Relaxed structures: AlCNi3

A uniaxial stress strained AlCNi3 along [110]. Positive strain is tensile. The atoms and the rest of the lattice relaxed, so that the only stress is the imposed one.

AlCNi3 (Pm-3m), +1.5% uniaxial strain along [110], relaxed in PBEsol (GPAW):
{"group": "Cmmm", "cell": {"a": 5.232, "b": 5.359, "c": 3.727}, "sites": [["Al", "2a", 0, 0, 0], ["C", "2c", 0, 0.5, 0.5], ["Ni", "2b", 0, 0.5, 0], ["Ni", "4f", 0.25, 0.25, 0.5]]}

AlCNi3 (Pm-3m), +3% uniaxial strain along [110], relaxed in PBEsol (GPAW):
{"group": "Cmmm", "cell": {"a": 5.188, "b": 5.438, "c": 3.719}, "sites": [["Al", "2a", 0, 0, 0], ["C", "2c", 0, 0.5, 0.5], ["Ni", "2b", 0, 0.5, 0], ["Ni", "4f", 0.25, 0.25, 0.5]]}

AlCNi3 (Pm-3m), +4.5% uniaxial strain along [110], relaxed in PBEsol (GPAW):
{"group": "Cmmm", "cell": {"a": 5.147, "b": 5.517, "c": 3.711}, "sites": [["Al", "2a", 0, 0, 0], ["C", "2c", 0, 0.5, 0.5], ["Ni", "2b", 0, 0.5, 0], ["Ni", "4f", 0.25, 0.25, 0.5]]}

AlCNi3 (Pm-3m), +4.5% uniaxial strain along [110], other dimensions held, relaxed in PBEsol (GPAW):
{"group": "Cmmm", "cell": {"a": 5.28, "b": 5.517, "c": 3.733}, "sites": [["Al", "2a", 0, 0, 0], ["C", "2c", 0, 0.5, 0.5], ["Ni", "2b", 0, 0.5, 0], ["Ni", "4f", 0.25, 0.25, 0.5]]}
